Trigonal La2STeH2 from first principles

The starting structure is a calculated one from the Alexandria database (agm004744358).

How was it computed?
We optimised the atoms and lattice with plane-wave HSE06 in VASP, keeping the symmetry. We then ran G0W0@r2SCAN (VASP) on the result. For comparison we relaxed it with r2SCAN (VASP).

Computing times, on virtual CPUs of a shared AMD EPYC server
Method | k-points | One run
HSE06 (VASP) | 4×4×2 | 4.8 min on 2 CPUs
r2SCAN (VASP) | 7×7×3 | 88 s on 1 CPU
MVS (VASP) | 7×7×3 | 67 s on 1 CPU
DD-RSH-CAM (VASP) | 4×4×2 | 2.9 min on 2 CPUs
G0W0@r2SCAN (VASP) | 4×4×2 | 8.8 min on 16 CPUs
evGW0@r2SCAN (VASP) | 3×3×2 | 4.7 min on 16 CPUs
One run is the wall time to compute the 6-atom cell from scratch, at fixed geometry with those k-points, plus any analysis of its bands, orbitals and charges, which differs between methods. One run of DD-RSH-CAM (VASP) leaves out the run for its permittivity. Semilocal runs correct the energies, forces and stresses of HSE06 (VASP) for a coarse k-mesh, and a single run's time leaves them out.

The G0W0@r2SCAN gap is rough, as its basis and k-mesh aren't fully converged. Spin-orbit coupling is left out of the properties listed below, though the crystal holds Te. The formation energy's elemental references include the S8 molecule. The HSE06 k-mesh is coarse, which can put its gap about 0.05 eV off.

Where are the atoms?
The crystal is trigonal (P-3m1). Its primitive cell in POSCAR format:
La2STeH2
1.0
3.5793 0 -2.0665
-3.5793 0 -2.0665
0 8.1739 0
H S Te La
2 1 1 2
Direct
0.3333 0.6667 0.7318
0.6667 0.3333 0.2682
0 0 0.5
0 0 0
0.3333 0.6667 0.2734
0.6667 0.3333 0.7266

What does the calculation predict?
Method | Band gap (eV) | Formation energy (eV/atom) | Volume per atom (Å³) | Harmonic-mean electron mass (m_e)
HSE06 | 2.52 | −1.623 | 20.15 | 0.303
G0W0@r2SCAN | 3.09 | n/a | n/a | n/a
r2SCAN | 2.09 | −1.666 | 20.45 | 0.388

In HSE06 the conduction edge is mainly La d and La f. The self-consistent evGW0@r2SCAN in the program VASP gives a band gap of 3.26 eV. WC in the program GPAW has no result, as it didn't converge within the allowed steps. r2SCAN+D3(BJ) in the program GPAW has no result, as it didn't converge within the allowed steps.

What is known of its stability?
At 0 K, PBEsol in the program VASP finds no imaginary vibration at the zone centre.